Computed properties of CdAl2GeSbAs3 (Cm)

CdAl2GeSbAs3 was modelled from CdIn2GeAs4 (I-42m) by replacing 25% of the As by Sb in an ordered pattern, then replacing In by Al.

Structure relaxed by r2SCAN in our DFT code. Also run on that structure: G0W0@HSE06 (VASP). Relaxed separately: PBEsol (our DFT code).

Computing times, on virtual CPUs of a shared AMD EPYC server
Method | k-points | One run
r2SCAN (our DFT code) | 5×5×5 | 2.4 min on 1 CPU
PBEsol (our DFT code) | 5×5×5 | 74 s on 1 CPU
r2SCAN+D3(BJ) (VASP) | 5×5×5 | not given
OFR2 (VASP) | 5×5×5 | not given
r2SCAN0 (VASP) | 3×3×3 | not given
HSE06 (VASP) | 3×3×3 | not given
G0W0@HSE06 (VASP) | 3×3×3 | not given
evGW0@r2SCAN (VASP) | 3×3×3 | not given
One run is the wall time to compute the 8-atom cell from scratch, at fixed geometry with those k-points, plus any analysis of its bands, orbitals and charges, which differs between methods. Semilocal runs correct the energies, forces and stresses of HSE06 (VASP) for a coarse k-mesh, and a single run's time leaves them out.

The G0W0@HSE06 gap is rough, as its basis and k-mesh aren't fully converged. Spin-orbit coupling is left out of the properties listed below, though the crystal holds Sb.

The crystal is monoclinic (Cm). Its primitive cell in JSON:
{"lattice_angstrom": [[0.0, -4.2483, 5.7756], [0.0, 4.1286, 5.7716], [-4.2115, 0.0598, -5.7736]], "species": ["Ge", "Sb", "As", "As", "As", "Cd", "Al", "Al"], "fractional": [[0.5138, 0.4928, 0.0], [0.1313, 0.6094, 0.0], [0.3965, 0.3936, 0.5311], [0.609, 0.1311, 0.0], [0.8655, 0.8626, 0.4689], [0.9941, 0.0197, 0.0], [0.2577, 0.7582, 0.5255], [0.7321, 0.2326, 0.4745]]}

Method | Band gap (eV) | Formation energy (eV/atom) | Volume per atom (Å³) | Bulk modulus (GPa)
r2SCAN | 0.99 | −0.306 | 25.46 | n/a
G0W0@HSE06 | 1.63 | n/a | n/a | n/a
PBEsol | 0.59 | −0.172 | 25.24 | 62

In r2SCAN the gap is nearly direct; the valence edge is mainly As p and Sb p. The self-consistent evGW0@r2SCAN in the program VASP gives a band gap of 1.54 eV. r2SCAN0 typically makes a semiconductor's gap 0.7 eV too wide. The hybrid r2SCAN0 in the program VASP disagrees on the band gap, giving 2.14 eV.

At 0 K, r2SCAN finds no imaginary vibration at the zone centre.